Relaxed structures: TaMoS4

In TaMoS4, one Mo atom in 4 was replaced by V, Nb or In. All runs used one cell of 24 atoms, in which the atoms and the lattice relaxed.

V substituting for Mo in TaMoS4 (P-6m2), 1 in 4, relaxed in PBE+D3(BJ) (GPAW):
{"group": "P-6m2", "cell": {"a": 6.468, "c": 11.93}, "sites": [["Mo", "3j", 0.5, 0.0001, 0], ["S", "2g", 0, 0, 0.3667], ["S", "2i", "2/3", "1/3", 0.1281], ["S", "6n", 0.1638, 0.3276, 0.1256], ["S", "6n", 0.5, 0, 0.3665], ["Ta", "1f", "2/3", "1/3", 0.5], ["Ta", "3k", 0.1667, 0.3334, 0.5], ["V", "1a", 0, 0, 0]]}

Nb substituting for Mo in TaMoS4 (P-6m2), 1 in 4, relaxed in PBE+D3(BJ) (GPAW):
{"group": "P-6m2", "cell": {"a": 6.504, "c": 11.96}, "sites": [["Mo", "3j", 0.0014, 0.5007, 0], ["Nb", "1a", 0, 0, 0], ["S", "2g", 0, 0, 0.3676], ["S", "2i", "2/3", "1/3", 0.1268], ["S", "6n", 0.1693, 0.3386, 0.1286], ["S", "6n", 0.5001, 0.0002, 0.3673], ["Ta", "1f", "2/3", "1/3", 0.5], ["Ta", "3k", 0.1667, 0.3333, 0.5]]}

In substituting for Mo in TaMoS4 (P-6m2), 1 in 4, relaxed in PBE+D3(BJ) (GPAW):
{"group": "P-6m2", "cell": {"a": 6.595, "c": 11.94}, "sites": [["In", "1a", 0, 0, 0], ["Mo", "3j", 0.0072, 0.5036, 0], ["S", "2g", 0, 0, 0.3685], ["S", "2i", "2/3", "1/3", 0.1253], ["S", "6n", 0.1778, 0.3556, 0.1324], ["S", "6n", 0.5001, 0.0003, 0.3684], ["Ta", "1f", "2/3", "1/3", 0.5], ["Ta", "3k", 0.167, 0.334, 0.5]]}
